MgZr4O8 (R-3m)

This crystal was built from MgTi4O8 (R-3m) by replacing Ti by Zr.

How was it computed?
The geometry is from PBEsol (VASP, 520 eV cutoff) under symmetry constraints. Values from the machine-learned potential MACE-MPA-0 follow a separate relaxation.

Computing times, on virtual CPUs of a shared server
Method | k-points | One run
PBEsol (VASP) | 6×6×6 | not given
r2SCAN (Quantum ESPRESSO) | 6×6×6 | 4.6 min on 16 CPUs
MACE-MPA-0 | n/a | under 1 s on 1 CPU
One run is the wall time to compute the 13-atom cell from scratch, at fixed geometry with those k-points, plus any analysis of its bands, orbitals and charges, which differs between methods.

A machine-learned potential finds that this structure, once disturbed, distorts and gains at least 45 meV per atom. The density of states is a broadened average over interpolated bands, and can be 20% or more from the value at the Fermi level itself.

Where are the atoms?
The crystal is trigonal (R-3m). Its primitive cell in extended XYZ format, in Å:
13
Lattice="0 3.7141 4.9822 -3.2165 -1.857 4.9822 3.2165 -1.857 4.9822" pbc="T T T"
O -1.518 0.876 8.851
O 0 0 10.944
O 0 -1.752 8.851
O 1.518 0.876 8.851
O 0 1.752 6.095
O -1.518 -0.876 6.095
O 0 0 4.002
O 1.518 -0.876 6.095
Mg 0 0 0
Zr 0 -1.857 4.982
Zr 1.608 0.929 4.982
Zr 0 0 7.473
Zr -1.608 0.929 4.982

What is known of its stability?
At 0 K, MACE-MPA-0 finds it unstable, with imaginary vibration at the zone centre (down to 65i cm⁻¹).

What does the calculation predict?
Property | PBEsol | MACE-MPA-0
Formation energy (eV/atom) | −3.027 | n/a
Volume per atom (Å³) | 13.73 | 14.07
Bulk modulus (GPa) | n/a | 104
Density of states within 0.4 eV of E_F (states/eV per atom) | 0.27 | n/a

It has no band gap in PBEsol, and the states at the Fermi level are mainly Zr d.